YPSe2Te2 (P-6m2)

This crystal was built from ScVSe2Te2 (P-6m2; itself made from MoSe2 by substitution) by replacing Sc by Y, then replacing V by Ta, then replacing Ta by P.

We optimised the atoms and lattice with plane-wave PBE+D3(BJ) in VASP, keeping the symmetry.

Computing times, on virtual CPUs of a shared Intel Xeon (Granite Rapids) server
Method | k-points | One run
PBE+D3(BJ) (VASP) | 12×12×3 | not given
r2SCAN+SOC (our DFT code) | 12×12×3 | 7.1 min on 2 CPUs
One run is the wall time to compute the 6-atom cell from scratch, at fixed geometry with those k-points, plus any analysis of its bands, orbitals and charges, which differs between methods.

A machine-learned potential finds that this structure, once disturbed, distorts and gains at least 131 meV per atom. The density of states is a broadened average over interpolated bands, and can be 20% or more from the value at the Fermi level itself. The formation energy's elemental references include orthorhombic P.

The crystal is hexagonal (P-6m2). Its primitive cell in POSCAR format:
YPSe2Te2
1.0
4.0087 0 0
-2.0043 3.4716 0
0 0 11.2757
Y P Se Te
1 1 2 2
Direct
0.3333 0.6667 0
0.6667 0.3333 0.5
0.6667 0.3333 0.1482
0.6667 0.3333 0.8518
0.3333 0.6667 0.6383
0.3333 0.6667 0.3617

Formation energy (eV/atom): PBE+D3(BJ) gives −0.482
Volume per atom (Å³): PBE+D3(BJ) gives 26.15
Density of states at E_F (states/eV per atom): PBE+D3(BJ) gives 0.43

It has no band gap in PBE+D3(BJ).